Relaxed structures: AlNbO4

Biaxial strain was applied to AlNbO4 in the (001) plane. Positive strain is tensile. The atoms and the rest of the lattice relaxed, so that the only stress is the imposed one.

AlNbO4 (C2/m), -2% biaxial strain in the (001) plane, relaxed in r2SCAN (our DFT code):
{"group": "C2/m", "cell": {"a": 11.893, "b": 3.691, "c": 6.558, "beta": 107.52}, "sites": [["Al", "4i", 0.201, 0, 0.3229], ["Nb", "4i", 0.1049, 0, 0.7422], ["O", "4i", 0.0578, 0, 0.3655], ["O", "4i", 0.1391, 0, 0.0278], ["O", "4i", 0.1428, 0.5, 0.7032], ["O", "4i", 0.2351, 0.5, 0.3569]]}

AlNbO4 (C2/m), -2% biaxial strain in the (001) plane, relaxed in PBEsol (our DFT code):
{"group": "C2/m", "cell": {"a": 11.909, "b": 3.692, "c": 6.545, "beta": 107.56}, "sites": [["Al", "4i", 0.2008, 0, 0.3222], ["Nb", "4i", 0.105, 0, 0.7401], ["O", "4i", 0.0578, 0, 0.3668], ["O", "4i", 0.1386, 0, 0.0263], ["O", "4i", 0.1429, 0.5, 0.703], ["O", "4i", 0.2351, 0.5, 0.3563]]}

AlNbO4 (C2/m), -2% biaxial strain in the (001) plane, relaxed in SOGGA (VASP):
{"group": "C2/m", "cell": {"a": 11.89, "b": 3.687, "c": 6.532, "beta": 107.58}, "sites": [["Al", "4i", 0.2008, 0, 0.3222], ["Nb", "4i", 0.1052, 0, 0.7395], ["O", "4i", 0.0578, 0, 0.367], ["O", "4i", 0.139, 0, 0.0262], ["O", "4i", 0.1426, 0.5, 0.702], ["O", "4i", 0.2349, 0.5, 0.3561]]}

AlNbO4 (C2/m), -2% biaxial strain in the (001) plane, relaxed in LDA (SIESTA):
{"group": "C2/m", "cell": {"a": 11.839, "b": 3.672, "c": 6.503, "beta": 107.66}, "sites": [["Al", "4i", 0.2008, 0, 0.323], ["Nb", "4i", 0.1051, 0, 0.7398], ["O", "4i", 0.0586, 0, 0.3693], ["O", "4i", 0.1388, 0, 0.028], ["O", "4i", 0.1432, 0.5, 0.7006], ["O", "4i", 0.234, 0.5, 0.3559]]}

AlNbO4 (C2/m), -1% biaxial strain in the (001) plane, relaxed in r2SCAN (our DFT code):
{"group": "C2/m", "cell": {"a": 12.014, "b": 3.729, "c": 6.518, "beta": 107.63}, "sites": [["Al", "4i", 0.2015, 0, 0.3232], ["Nb", "4i", 0.1048, 0, 0.7394], ["O", "4i", 0.0576, 0, 0.364], ["O", "4i", 0.1399, 0, 0.027], ["O", "4i", 0.1427, 0.5, 0.7036], ["O", "4i", 0.236, 0.5, 0.3576]]}

AlNbO4 (C2/m), -1% biaxial strain in the (001) plane, relaxed in PBEsol (our DFT code):
{"group": "C2/m", "cell": {"a": 12.03, "b": 3.73, "c": 6.506, "beta": 107.67}, "sites": [["Al", "4i", 0.2013, 0, 0.3226], ["Nb", "4i", 0.1049, 0, 0.7373], ["O", "4i", 0.0575, 0, 0.3648], ["O", "4i", 0.1396, 0, 0.0256], ["O", "4i", 0.1427, 0.5, 0.7033], ["O", "4i", 0.236, 0.5, 0.357]]}

AlNbO4 (C2/m), -1% biaxial strain in the (001) plane, relaxed in SOGGA (VASP):
{"group": "C2/m", "cell": {"a": 12.011, "b": 3.724, "c": 6.494, "beta": 107.69}, "sites": [["Al", "4i", 0.2014, 0, 0.3226], ["Nb", "4i", 0.105, 0, 0.7367], ["O", "4i", 0.0575, 0, 0.365], ["O", "4i", 0.1399, 0, 0.0254], ["O", "4i", 0.1424, 0.5, 0.7023], ["O", "4i", 0.2358, 0.5, 0.3568]]}

AlNbO4 (C2/m), -1% biaxial strain in the (001) plane, relaxed in LDA (SIESTA):
{"group": "C2/m", "cell": {"a": 11.959, "b": 3.709, "c": 6.465, "beta": 107.74}, "sites": [["Al", "4i", 0.2013, 0, 0.3232], ["Nb", "4i", 0.1049, 0, 0.7369], ["O", "4i", 0.0583, 0, 0.3674], ["O", "4i", 0.1397, 0, 0.0272], ["O", "4i", 0.1431, 0.5, 0.7013], ["O", "4i", 0.2349, 0.5, 0.3566]]}

AlNbO4 (C2/m), +1% biaxial strain in the (001) plane, relaxed in r2SCAN (our DFT code):
{"group": "C2/m", "cell": {"a": 12.257, "b": 3.804, "c": 6.449, "beta": 107.9}, "sites": [["Al", "4i", 0.2027, 0, 0.3238], ["Nb", "4i", 0.1046, 0, 0.7345], ["O", "4i", 0.0567, 0, 0.3607], ["O", "4i", 0.1418, 0, 0.026], ["O", "4i", 0.1421, 0.5, 0.7032], ["O", "4i", 0.2379, 0.5, 0.3589]]}

AlNbO4 (C2/m), +1% biaxial strain in the (001) plane, relaxed in PBEsol (our DFT code):
{"group": "C2/m", "cell": {"a": 12.273, "b": 3.805, "c": 6.439, "beta": 107.92}, "sites": [["Al", "4i", 0.2026, 0, 0.3232], ["Nb", "4i", 0.1047, 0, 0.7324], ["O", "4i", 0.0565, 0, 0.3611], ["O", "4i", 0.1417, 0, 0.0246], ["O", "4i", 0.1419, 0.5, 0.7026], ["O", "4i", 0.238, 0.5, 0.3583]]}

AlNbO4 (C2/m), +1% biaxial strain in the (001) plane, relaxed in SOGGA (VASP):
{"group": "C2/m", "cell": {"a": 12.254, "b": 3.8, "c": 6.428, "beta": 107.94}, "sites": [["Al", "4i", 0.2026, 0, 0.3231], ["Nb", "4i", 0.1048, 0, 0.7318], ["O", "4i", 0.0565, 0, 0.3611], ["O", "4i", 0.1416, 0.5, 0.7017], ["O", "4i", 0.1421, 0, 0.0243], ["O", "4i", 0.2378, 0.5, 0.358]]}

AlNbO4 (C2/m), +1% biaxial strain in the (001) plane, relaxed in LDA (SIESTA):
{"group": "C2/m", "cell": {"a": 12.201, "b": 3.784, "c": 6.402, "beta": 107.93}, "sites": [["Al", "4i", 0.2025, 0, 0.3236], ["Nb", "4i", 0.1046, 0, 0.7321], ["O", "4i", 0.0573, 0, 0.3631], ["O", "4i", 0.1419, 0, 0.0259], ["O", "4i", 0.1424, 0.5, 0.7011], ["O", "4i", 0.237, 0.5, 0.3578]]}

AlNbO4 (C2/m), +2% biaxial strain in the (001) plane, relaxed in r2SCAN (our DFT code):
{"group": "C2/m", "cell": {"a": 12.378, "b": 3.842, "c": 6.418, "beta": 108.04}, "sites": [["Al", "4i", 0.2034, 0, 0.324], ["Nb", "4i", 0.1044, 0, 0.7323], ["O", "4i", 0.0562, 0, 0.3592], ["O", "4i", 0.1417, 0.5, 0.7027], ["O", "4i", 0.1428, 0, 0.0256], ["O", "4i", 0.239, 0.5, 0.3595]]}

AlNbO4 (C2/m), +2% biaxial strain in the (001) plane, relaxed in PBEsol (our DFT code):
{"group": "C2/m", "cell": {"a": 12.395, "b": 3.843, "c": 6.408, "beta": 108.06}, "sites": [["Al", "4i", 0.2034, 0, 0.3234], ["Nb", "4i", 0.1045, 0, 0.7301], ["O", "4i", 0.056, 0, 0.3594], ["O", "4i", 0.1414, 0.5, 0.702], ["O", "4i", 0.1428, 0, 0.0242], ["O", "4i", 0.239, 0.5, 0.3589]]}

AlNbO4 (C2/m), +2% biaxial strain in the (001) plane, relaxed in SOGGA (VASP):
{"group": "C2/m", "cell": {"a": 12.375, "b": 3.837, "c": 6.398, "beta": 108.07}, "sites": [["Al", "4i", 0.2034, 0, 0.3233], ["Nb", "4i", 0.1046, 0, 0.7296], ["O", "4i", 0.056, 0, 0.3593], ["O", "4i", 0.1412, 0.5, 0.7012], ["O", "4i", 0.1431, 0, 0.0239], ["O", "4i", 0.2388, 0.5, 0.3585]]}

AlNbO4 (C2/m), +2% biaxial strain in the (001) plane, relaxed in LDA (SIESTA):
{"group": "C2/m", "cell": {"a": 12.322, "b": 3.821, "c": 6.374, "beta": 108.04}, "sites": [["Al", "4i", 0.2031, 0, 0.3236], ["Nb", "4i", 0.1045, 0, 0.7298], ["O", "4i", 0.0567, 0, 0.3611], ["O", "4i", 0.142, 0.5, 0.7006], ["O", "4i", 0.1429, 0, 0.0254], ["O", "4i", 0.2381, 0.5, 0.3583]]}

AlNbO4 (C2/m), +2% biaxial strain in the (001) plane, other dimensions held, relaxed in r2SCAN (our DFT code):
{"group": "C2/m", "cell": {"a": 12.378, "b": 3.842, "c": 6.494, "beta": 108.1}, "sites": [["Al", "4i", 0.2028, 0, 0.3235], ["Nb", "4i", 0.1048, 0, 0.734], ["O", "4i", 0.0558, 0, 0.3592], ["O", "4i", 0.1422, 0.5, 0.7035], ["O", "4i", 0.1426, 0, 0.0247], ["O", "4i", 0.2391, 0.5, 0.3603]]}

AlNbO4 (C2/m), +2% biaxial strain in the (001) plane, other dimensions held, relaxed in PBEsol (our DFT code):
{"group": "C2/m", "cell": {"a": 12.395, "b": 3.843, "c": 6.483, "beta": 108.12}, "sites": [["Al", "4i", 0.2027, 0, 0.3228], ["Nb", "4i", 0.1049, 0, 0.7318], ["O", "4i", 0.0556, 0, 0.3598], ["O", "4i", 0.142, 0.5, 0.7029], ["O", "4i", 0.1425, 0, 0.0233], ["O", "4i", 0.2392, 0.5, 0.3597]]}

AlNbO4 (C2/m), +2% biaxial strain in the (001) plane, other dimensions held, relaxed in SOGGA (VASP):
{"group": "C2/m", "cell": {"a": 12.375, "b": 3.837, "c": 6.472, "beta": 108.16}, "sites": [["Al", "4i", 0.2027, 0, 0.3227], ["Nb", "4i", 0.105, 0, 0.7312], ["O", "4i", 0.0556, 0, 0.3599], ["O", "4i", 0.1418, 0.5, 0.7021], ["O", "4i", 0.1428, 0, 0.023], ["O", "4i", 0.2389, 0.5, 0.3594]]}

AlNbO4 (C2/m), +2% biaxial strain in the (001) plane, other dimensions held, relaxed in LDA (SIESTA):
{"group": "C2/m", "cell": {"a": 12.322, "b": 3.821, "c": 6.444, "beta": 108.16}, "sites": [["Al", "4i", 0.2023, 0, 0.323], ["Nb", "4i", 0.105, 0, 0.7313], ["O", "4i", 0.0564, 0, 0.3619], ["O", "4i", 0.1426, 0, 0.0245], ["O", "4i", 0.1426, 0.5, 0.7016], ["O", "4i", 0.2382, 0.5, 0.3591]]}
